Relaxed structures: BiSbSe3

Hydrostatic pressure was applied to BiSbSe3. The atoms and the lattice relaxed at each pressure.

BiSbSe3 (Cm), at 1.5 GPa, relaxed in PBE+D3(BJ) (VASP):
{"group": "Cm", "cell": {"a": 14.456, "b": 3.973, "c": 8.93, "beta": 93.39}, "sites": [["Bi", "2a", 0.0188, 0, 0.7951], ["Bi", "2a", 0.2278, 0, 0.2138], ["Sb", "2a", 0.2705, 0.5, 0.7919], ["Sb", "2a", 0.4754, 0.5, 0.2053], ["Se", "2a", 0.0667, 0.5, 0.3632], ["Se", "2a", 0.1414, 0.5, 0.9928], ["Se", "2a", 0.1739, 0, 0.6251], ["Se", "2a", 0.3334, 0.5, 0.3809], ["Se", "2a", 0.3626, 0, 0.0041], ["Se", "2a", 0.4295, 0, 0.6277]]}

BiSbSe3 (Cm), at 3 GPa, relaxed in PBE+D3(BJ) (VASP):
{"group": "Cm", "cell": {"a": 14.327, "b": 3.944, "c": 8.788, "beta": 93.1}, "sites": [["Bi", "2a", 0.019, 0, 0.7968], ["Bi", "2a", 0.2262, 0, 0.2176], ["Sb", "2a", 0.2718, 0.5, 0.7878], ["Sb", "2a", 0.4753, 0.5, 0.2041], ["Se", "2a", 0.0671, 0.5, 0.3661], ["Se", "2a", 0.1412, 0.5, 0.9925], ["Se", "2a", 0.1739, 0, 0.6202], ["Se", "2a", 0.3331, 0.5, 0.385], ["Se", "2a", 0.3631, 0, 0.0043], ["Se", "2a", 0.4292, 0, 0.6257]]}

BiSbSe3 (Cm), at 4.5 GPa, relaxed in PBE+D3(BJ) (VASP):
{"group": "Cm", "cell": {"a": 14.222, "b": 3.919, "c": 8.68, "beta": 92.86}, "sites": [["Bi", "2a", 0.0191, 0, 0.7988], ["Bi", "2a", 0.2251, 0, 0.2206], ["Sb", "2a", 0.2728, 0.5, 0.7844], ["Sb", "2a", 0.4752, 0.5, 0.2026], ["Se", "2a", 0.0672, 0.5, 0.3678], ["Se", "2a", 0.1413, 0.5, 0.9923], ["Se", "2a", 0.1738, 0, 0.6168], ["Se", "2a", 0.333, 0.5, 0.3879], ["Se", "2a", 0.3634, 0, 0.0043], ["Se", "2a", 0.4291, 0, 0.6244]]}

BiSbSe3 (Cm), at 6 GPa, relaxed in PBE+D3(BJ) (VASP):
{"group": "Cm", "cell": {"a": 14.122, "b": 3.894, "c": 8.6, "beta": 92.66}, "sites": [["Bi", "2a", 0.019, 0, 0.8002], ["Bi", "2a", 0.2242, 0, 0.2225], ["Sb", "2a", 0.2736, 0.5, 0.782], ["Sb", "2a", 0.4754, 0.5, 0.2018], ["Se", "2a", 0.0675, 0.5, 0.3697], ["Se", "2a", 0.1411, 0.5, 0.9923], ["Se", "2a", 0.1736, 0, 0.6143], ["Se", "2a", 0.3329, 0.5, 0.39], ["Se", "2a", 0.3638, 0, 0.0041], ["Se", "2a", 0.4288, 0, 0.6231]]}
